Relaxed structures: MnFePtNi5

A uniaxial stress strained MnFePtNi5 along [100]. Positive strain is tensile. Indices refer to the conventional cell of the ordered crystal (Amm2). On the tetragonal axes of the simpler crystal in which Pt and Ni aren't told apart, [100] is of the type <001>. The atoms and the rest of the lattice relaxed, so that the only stress is the imposed one.

MnFePtNi5 (Amm2), spin-polarized, relaxed in PBEsol:
{"group": "Amm2", "cell": {"a": 3.561, "b": 7.159, "c": 7.16}, "sites": [["Fe", "2a", 0, 0, 0.5113], ["Mn", "2a", 0, 0, 0.9906], ["Ni", "2b", 0.5, 0, 0.747], ["Ni", "4d", 0, 0.2433, 0.7491], ["Ni", "4e", 0.5, 0.2481, 0.5006], ["Pt", "2b", 0.5, 0, 0.2518]]}

MnFePtNi5 (Amm2), +1% uniaxial strain along [100], spin-polarized, relaxed in PBEsol:
{"group": "Amm2", "cell": {"a": 3.597, "b": 7.134, "c": 7.135}, "sites": [["Fe", "2a", 0, 0, 0.511], ["Mn", "2a", 0, 0, 0.9908], ["Ni", "2b", 0.5, 0, 0.747], ["Ni", "4d", 0, 0.2437, 0.7491], ["Ni", "4e", 0.5, 0.2482, 0.5006], ["Pt", "2b", 0.5, 0, 0.2518]]}

MnFePtNi5 (Amm2), +2% uniaxial strain along [100], spin-polarized, relaxed in PBEsol:
{"group": "Amm2", "cell": {"a": 3.632, "b": 7.111, "c": 7.111}, "sites": [["Fe", "2a", 0, 0, 0.5106], ["Mn", "2a", 0, 0, 0.9911], ["Ni", "2b", 0.5, 0, 0.7471], ["Ni", "4d", 0, 0.2442, 0.7491], ["Ni", "4e", 0.5, 0.2484, 0.5006], ["Pt", "2b", 0.5, 0, 0.2518]]}

MnFePtNi5 (Amm2), +3% uniaxial strain along [100], spin-polarized, relaxed in PBEsol:
{"group": "Amm2", "cell": {"a": 3.668, "b": 7.089, "c": 7.089}, "sites": [["Fe", "2a", 0, 0, 0.5103], ["Mn", "2a", 0, 0, 0.9913], ["Ni", "2b", 0.5, 0, 0.7471], ["Ni", "4d", 0, 0.2446, 0.7491], ["Ni", "4e", 0.5, 0.2486, 0.5006], ["Pt", "2b", 0.5, 0, 0.2518]]}

MnFePtNi5 (Amm2), +3% uniaxial strain along [100], other dimensions held, spin-polarized, relaxed in PBEsol:
{"group": "Amm2", "cell": {"a": 3.668, "b": 7.159, "c": 7.16}, "sites": [["Fe", "2a", 0, 0, 0.5105], ["Mn", "2a", 0, 0, 0.9914], ["Ni", "2b", 0.5, 0, 0.7468], ["Ni", "4d", 0, 0.2444, 0.7491], ["Ni", "4e", 0.5, 0.2483, 0.5006], ["Pt", "2b", 0.5, 0, 0.2519]]}
